Relaxed structures: IrCo3

In IrCo3, every Ir atom was replaced by Ru or Rh. Each began in the structure of IrCo3, and the atoms and the lattice relaxed within its symmetry.

IrCo3 (P-6m2), spin-polarized, relaxed in PBEsol (VASP):
{"group": "P-6m2", "cell": {"a": 2.584, "c": 7.991}, "sites": [["Co", "1a", 0, 0, 0], ["Co", "2i", "2/3", "1/3", 0.2394], ["Ir", "1b", 0, 0, 0.5]]}

RhCo3 (P-6m2), spin-polarized, relaxed in PBEsol (VASP):
{"group": "P-6m2", "cell": {"a": 2.55, "c": 8.029}, "sites": [["Co", "1a", 0, 0, 0], ["Co", "2h", "1/3", "2/3", 0.2396], ["Rh", "1b", 0, 0, 0.5]]}
